Relaxed structures: Ag2CO3

In Ag2CO3, one Ag atom in 12 was replaced by Pt or Au. All runs used one cell of 36 atoms, in which the atoms and the lattice relaxed.

Pt substituting for Ag in Ag2CO3 (P21/m), 1 in 12, spin-polarized, relaxed in r2SCAN (VASP) (doubtful: the result may have an error that comes from the set-up or the analysis):
36
Lattice="-3.4796 0.03 5.0758 6.0027 0.0362 4.7222 0.012 9.6766 0.0579" pbc="T T T"
O -0.058 2.391 0.187
Pt 0.478 5.35 0.83
Ag 0.823 8.94 1.077
C 0.499 2.46 1.358
O 0.756 3.631 1.88
O 0.793 1.407 2.007
O 1.984 6.183 2.894
O 2.189 8.41 2.881
O -0.967 8.527 3.014
O -1.131 6.307 3.057
C 2.34 7.273 3.48
C -0.777 7.392 3.618
Ag 2.254 0.683 3.871
Ag -0.928 0.778 3.999
Ag -1.194 4.226 4.023
Ag 1.979 4.232 3.986
O 2.864 7.244 4.665
O -0.218 7.389 4.795
O 2.789 2.445 5.051
O -0.291 2.477 5.201
Ag 3.623 5.511 5.836
Ag 3.621 8.939 5.87
Ag 0.13 5.579 5.988
Ag 0.511 9.08 5.999
C 3.315 2.41 6.244
C 0.205 2.475 6.398
O 3.605 1.285 6.796
O 3.535 3.512 6.869
O 0.494 1.375 6.999
O 0.408 3.606 6.993
O 1.741 6.193 7.828
O 1.885 8.403 7.947
C 2.08 7.247 8.468
Ag 1.707 4.167 8.764
Ag 1.948 0.666 8.875
O 2.639 7.18 9.658

Pt substituting for Ag in Ag2CO3 (P21/m), 1 in 12, spin-polarized, relaxed in PBEsol (VASP) (doubtful: the result may have an error that comes from the set-up or the analysis):
36
Lattice="-3.5333 0.0366 5.1754 5.8412 -0.0018 4.6409 -0.0354 9.5873 0.0395" pbc="T T T"
Pt 0.491 5.322 0.821
Ag 0.773 8.887 1.036
C 0.445 2.444 1.352
O 0.733 3.615 1.861
O 0.731 1.386 2.004
O 1.871 6.083 2.861
O 2.035 8.321 2.852
O -1.196 6.196 3.096
O -1.078 8.426 3.052
C 2.219 7.184 3.444
C -0.856 7.292 3.651
Ag 2.102 0.642 3.869
Ag 1.867 4.193 3.982
Ag -1.039 0.73 4.057
Ag -1.333 4.168 4.096
O 2.771 7.158 4.621
O 5.7 2.372 4.829
O -0.268 7.292 4.821
O 2.565 2.399 5.027
O -3.381 7.102 5.016
O -0.477 2.423 5.243
Ag 3.531 5.435 5.762
Ag 3.431 8.857 5.812
Ag 0.027 5.495 5.991
Ag 0.354 8.994 6.003
C 3.131 2.37 6.209
C 0.055 2.427 6.427
O 3.429 1.244 6.762
O 3.374 3.478 6.817
O 0.351 1.328 7.034
O 0.282 3.564 7.008
O 1.54 6.116 7.827
O 1.656 8.33 7.962
C 1.876 7.17 8.474
Ag 1.486 4.13 8.795
Ag 1.709 0.629 8.928

Au substituting for Ag in Ag2CO3 (P21/m), 1 in 12, relaxed in r2SCAN (VASP) (doubtful: the result may have an error that comes from the set-up or the analysis):
36
Lattice="-3.4127 -0.0035 5.0294 6.0965 0.1115 4.8307 0.1204 9.6497 0.0777" pbc="T T T"
O 0.078 2.369 0.18
Au 0.452 5.34 0.813
Ag 1.059 8.884 1.126
C 0.581 2.439 1.366
O 0.775 3.63 1.902
O 0.9 1.409 2.038
O 2.21 6.256 3.008
O -0.797 8.439 2.993
O 2.401 8.476 2.995
O -1.038 6.227 3.075
C -0.661 7.312 3.625
C 2.537 7.338 3.602
Ag 2.411 0.778 3.932
Ag -0.77 0.686 3.984
Ag -1.048 4.149 3.986
Ag 2.01 4.249 3.998
O -0.141 7.33 4.821
O 3.015 7.33 4.815
O -0.153 2.417 5.14
O 2.964 2.521 5.136
Ag 3.532 5.547 5.958
Ag 0.23 5.555 6.011
Ag 0.79 8.993 6.03
Ag 3.891 9.021 5.965
C 3.479 2.496 6.335
C 0.314 2.444 6.355
O 3.799 1.385 6.891
O 0.443 3.589 6.942
O 0.641 1.369 6.97
O 3.666 3.607 6.966
O 1.925 6.253 7.886
O 2.118 8.47 8.004
C 2.262 7.296 8.52
Ag 1.615 4.094 8.823
Ag 2.205 0.707 8.951
O 2.781 7.236 9.738

Au substituting for Ag in Ag2CO3 (P21/m), 1 in 12, relaxed in PBEsol (VASP) (doubtful: the result may have an error that comes from the set-up or the analysis):
36
Lattice="-3.4514 0.0091 5.0922 5.948 0.0823 4.7435 0.0761 9.5845 0.0718" pbc="T T T"
O -0.048 2.351 0.182
Au 0.481 5.302 0.785
Ag 0.988 8.846 1.109
C 0.496 2.417 1.356
O 0.74 3.605 1.878
O 0.801 1.379 2.03
O 2.147 6.179 2.968
O -0.883 8.373 3.018
O 2.273 8.408 2.97
O -1.043 6.148 3.086
C -0.693 7.247 3.64
C 2.459 7.27 3.566
Ag 2.238 0.754 3.91
Ag -0.899 0.662 4.014
Ag -1.076 4.135 4.018
Ag 1.934 4.247 4
O -0.139 7.265 4.825
O 2.981 7.262 4.765
O 2.722 2.49 5.107
O -0.36 2.387 5.163
Ag 3.469 5.498 5.906
Ag 3.675 8.98 5.907
Ag 0.172 5.508 6.015
Ag 0.617 8.958 6.017
C 3.285 2.467 6.288
C 0.155 2.414 6.364
O 3.599 1.349 6.844
O 0.333 3.562 6.936
O 3.519 3.577 6.907
O 0.471 1.334 6.982
O 1.807 6.191 7.835
O 1.921 8.417 7.984
C 2.115 7.239 8.483
Ag 1.412 4.099 8.824
Ag 1.977 0.671 8.961
O 2.664 7.176 9.691
